Relaxed structures: Ca3SnO

In Ca3SnO, one Ca atom in 21 was replaced by In or Bi. All runs used one cell of 35 atoms, in which the atoms and the lattice relaxed.

In substituting for Ca in Ca3SnO (Pm-3m), 1 in 21, relaxed in r2SCAN (our DFT code):
35
Lattice="-4.8405 -4.811 4.8123 0.0002 9.6249 4.8154 -9.6803 4.8115 0.0014" pbc="T T T"
O -2.42 -2.398 2.403
Ca -2.395 0.037 2.408
Ca -9.695 2.399 2.446
O -7.298 2.412 2.41
Ca -4.89 2.446 2.381
O -2.621 2.408 2.409
Ca -2.362 4.772 2.413
Ca -7.318 4.853 2.403
In -9.68 7.218 2.409
O -7.059 7.216 2.406
Ca -4.79 7.178 2.434
Ca -7.208 -2.407 4.845
Sn -9.684 0.003 4.81
Sn -4.842 0.01 4.791
Ca -12.149 2.414 4.842
Ca -7.26 2.407 4.814
Sn -9.679 4.803 4.837
Sn -4.837 4.81 4.818
Ca -12.052 7.211 4.788
Ca -7.313 7.221 4.783
Ca -2.389 7.223 4.814
Sn -9.681 9.636 4.848
Sn -4.84 9.625 4.816
Ca -7.291 12.026 4.817
O -7.223 2.401 7.218
Ca -4.826 2.414 7.182
Ca -12.126 4.777 7.22
Ca -7.249 4.826 7.22
O -12.1 7.212 7.225
O -7.26 7.219 7.222
Ca -4.837 7.233 7.169
Ca -12.1 9.625 7.222
Ca -7.271 9.612 7.224
Ca -9.683 7.205 7.275
Sn -4.839 4.803 9.596

In substituting for Ca in Ca3SnO (Pm-3m), 1 in 21, relaxed in PBEsol (our DFT code):
35
Lattice="-4.8006 -4.7693 4.77 0.0001 9.5402 4.7717 -9.6001 4.7694 0.0012" pbc="T T T"
O -2.401 -2.377 2.383
Ca -2.375 0.036 2.387
Ca -9.616 2.378 2.424
O -7.24 2.392 2.388
Ca -4.853 2.423 2.36
O -2.604 2.388 2.387
Ca -2.342 4.73 2.391
Ca -7.258 4.809 2.382
Ca -4.747 7.117 2.413
In -9.6 7.155 2.387
O -6.996 7.152 2.385
Sn -4.802 0.011 4.747
Ca -11.953 7.147 4.745
Ca -7.254 7.156 4.741
Ca -7.147 -2.386 4.801
Sn -9.604 0.003 4.768
Ca -12.048 2.393 4.798
Ca -7.2 2.385 4.771
Sn -9.599 4.759 4.795
Sn -4.797 4.767 4.774
Ca -2.367 7.159 4.771
Sn -9.602 9.549 4.803
Sn -4.8 9.54 4.772
Ca -7.233 11.921 4.773
Ca -4.785 2.392 7.119
Ca -4.797 7.17 7.105
O -7.161 2.379 7.155
Ca -12.026 4.735 7.155
Ca -7.189 4.783 7.156
O -12 7.148 7.159
Ca -9.604 7.141 7.209
O -7.2 7.155 7.157
Ca -12 9.54 7.158
Ca -7.212 9.528 7.158
Sn -4.799 4.762 9.511

In substituting for Ca in Ca3SnO (Pm-3m), 1 in 21, relaxed in N12 (VASP):
35
Lattice="-4.7979 -4.7579 4.7599 0.0001 9.5179 4.762 -9.594 4.7579 0.0018" pbc="T T T"
O -2.398 -2.373 2.376
Ca -2.378 0.032 2.382
Ca -9.607 2.372 2.412
O -7.234 2.382 2.384
Ca -4.854 2.408 2.358
O -2.61 2.38 2.384
Ca -2.351 4.721 2.385
Ca -7.243 4.797 2.378
In -9.594 7.138 2.382
O -6.984 7.137 2.379
Ca -4.74 7.109 2.405
Ca -11.957 7.128 4.739
Ca -7.239 7.14 4.733
Ca -7.153 -2.38 4.79
Sn -9.598 0.003 4.762
Sn -4.799 -0.002 4.751
Ca -12.029 2.389 4.786
Ca -7.196 2.38 4.761
Sn -9.593 4.762 4.772
Sn -4.794 4.756 4.761
Ca -2.366 7.143 4.76
Sn -9.596 9.51 4.78
Sn -4.797 9.518 4.762
Ca -7.228 11.893 4.765
O -7.158 2.377 7.139
Ca -4.785 2.388 7.111
Ca -12.014 4.728 7.14
Ca -7.184 4.776 7.141
O -11.994 7.132 7.147
O -7.196 7.139 7.142
Ca -4.792 7.15 7.095
Ca -11.993 9.518 7.143
Ca -7.208 9.502 7.144
Ca -9.6 7.127 7.19
Sn -4.795 4.767 9.505

In substituting for Ca in Ca3SnO (Pm-3m), 1 in 21, relaxed in HSE06 (our DFT code):
35
Lattice="-4.8665 -4.8103 4.8065 -0.0006 9.636 4.8213 -9.7332 4.8159 0.0054" pbc="T T T"
Sn -9.733 4.816 0.008
Ca -2.418 0.031 2.411
Ca -9.742 2.4 2.444
O -7.33 2.409 2.413
O -2.636 2.404 2.424
Ca -4.913 2.452 2.384
Ca -2.393 4.78 2.418
Ca -7.34 4.856 2.404
In -9.733 7.226 2.414
O -7.098 7.232 2.397
Ca -4.82 7.185 2.438
Ca -7.263 -2.409 4.844
Sn -9.734 0.011 4.803
Sn -4.871 -0.03 4.822
Ca -12.2 2.412 4.837
Ca -7.3 2.413 4.814
Sn -4.866 4.815 4.825
Sn -9.729 4.856 4.806
Ca -12.133 7.23 4.797
Ca -7.337 7.235 4.784
Ca -2.408 7.234 4.818
Sn -9.734 9.637 4.819
Sn -4.867 9.636 4.822
Ca -7.326 12.038 4.825
O -7.27 2.417 7.216
Ca -4.859 2.426 7.184
Ca -12.183 4.795 7.218
Ca -7.292 4.844 7.22
O -12.171 7.232 7.23
O -7.3 7.231 7.225
Ca -4.865 7.237 7.175
O -2.43 7.23 7.22
Ca -12.167 9.639 7.228
Ca -7.309 9.618 7.229
Ca -9.735 7.225 7.275

Bi substituting for Ca in Ca3SnO (Pm-3m), 1 in 21, relaxed in r2SCAN (our DFT code) (doubtful: two programs disagree under PBEsol):
35
Lattice="-4.9704 -4.7783 4.7802 -0.0014 9.5605 4.7825 -9.9449 4.782 -0.0004" pbc="T T T"
O -2.482 -2.375 2.393
Ca -2.524 0.081 2.404
Ca -9.953 2.425 2.416
O -7.551 2.393 2.385
Ca -5.157 2.421 2.364
O -3.022 2.378 2.419
Ca -2.481 4.673 2.409
Ca -7.465 4.889 2.373
Bi -9.945 7.172 2.391
O -6.923 7.185 2.362
Sn -9.95 0.002 4.736
Ca -2.521 2.376 4.725
Ca -7.415 7.18 4.701
Sn -4.968 -4.762 4.782
Sn -5.005 -0.026 4.801
Ca -12.395 2.408 4.837
Ca -7.458 2.392 4.781
Sn -9.911 4.81 4.761
Sn -4.965 4.782 4.826
Ca -2.452 7.183 4.801
Sn -9.948 9.546 4.78
Sn -4.973 9.562 4.782
Ca -7.494 11.94 4.763
Ca -7.501 -2.396 4.861
Ca -4.963 2.359 7.145
Ca -9.759 2.364 7.198
O -7.365 2.391 7.177
Ca -12.392 4.704 7.158
Ca -7.409 4.822 7.171
Ca -9.949 7.148 7.17
O -12.433 7.159 7.169
O -7.459 7.172 7.172
Ca -4.968 7.197 7.174
Ca -7.508 9.523 7.173
Ca -12.431 9.563 7.172

Bi substituting for Ca in Ca3SnO (Pm-3m), 1 in 21, relaxed in PBEsol (our DFT code) (doubtful: two programs disagree under PBEsol):
35
Lattice="-4.9264 -4.7353 4.7371 -0.0018 9.4746 4.7391 -9.8578 4.7396 -0.0007" pbc="T T T"
Ca -5.107 2.396 2.345
O -6.879 7.121 2.342
O -2.462 -2.355 2.372
Ca -2.499 0.073 2.382
Ca -9.867 2.401 2.392
O -7.486 2.373 2.363
O -2.98 2.356 2.396
Ca -2.46 4.641 2.385
Ca -7.398 4.837 2.353
Bi -9.858 7.108 2.369
Sn -4.924 -4.715 4.741
Sn -9.863 0.002 4.696
Ca -7.392 2.371 4.737
Ca -2.496 2.355 4.686
Sn -9.825 4.768 4.716
Ca -7.353 7.115 4.665
Sn -9.861 9.457 4.734
Sn -4.93 9.476 4.738
Ca -7.428 11.835 4.721
Ca -7.432 -2.373 4.81
Sn -4.96 -0.026 4.759
Ca -12.289 2.387 4.789
Sn -4.922 4.74 4.779
Ca -2.432 7.117 4.756
Ca -9.678 2.346 7.13
Ca -4.918 2.341 7.083
O -7.299 2.369 7.112
Ca -12.285 4.669 7.093
Ca -7.346 4.775 7.107
O -12.323 7.096 7.103
Ca -9.861 7.085 7.106
O -7.393 7.108 7.107
Ca -4.925 7.131 7.108
Ca -7.441 9.441 7.107
Ca -12.322 9.478 7.107

Bi substituting for Ca in Ca3SnO (Pm-3m), 1 in 21, relaxed in N12 (VASP):
35
Lattice="-4.9011 -4.7375 4.7383 -0.001 9.4751 4.7373 -9.804 4.7389 -0.0004" pbc="T T T"
Sn -9.802 4.772 0.023
O -6.903 7.123 2.339
O -2.448 -2.362 2.366
Ca -2.489 0.048 2.381
Ca -9.807 2.383 2.383
O -7.428 2.363 2.365
Ca -5.051 2.38 2.355
O -2.902 2.353 2.398
Ca -2.465 4.667 2.381
Ca -7.339 4.809 2.356
Bi -9.804 7.108 2.368
Sn -9.808 0 4.708
Ca -7.353 2.369 4.738
Ca -2.491 2.358 4.705
Sn -9.777 4.782 4.705
Ca -7.309 7.113 4.681
Sn -9.807 9.443 4.714
Sn -4.903 9.476 4.737
Ca -7.377 11.835 4.724
Ca -7.397 -2.375 4.794
Sn -4.929 -0.043 4.771
Ca -12.215 2.38 4.771
Sn -4.897 4.739 4.767
Ca -2.429 7.116 4.751
Ca -9.654 2.359 7.12
O -7.278 2.376 7.11
Ca -4.898 2.355 7.093
Ca -12.217 4.691 7.095
Ca -7.317 4.775 7.106
O -12.258 7.101 7.109
Ca -9.808 7.092 7.11
O -7.353 7.107 7.106
Ca -4.898 7.122 7.103
Ca -7.389 9.439 7.107
Ca -12.255 9.476 7.106
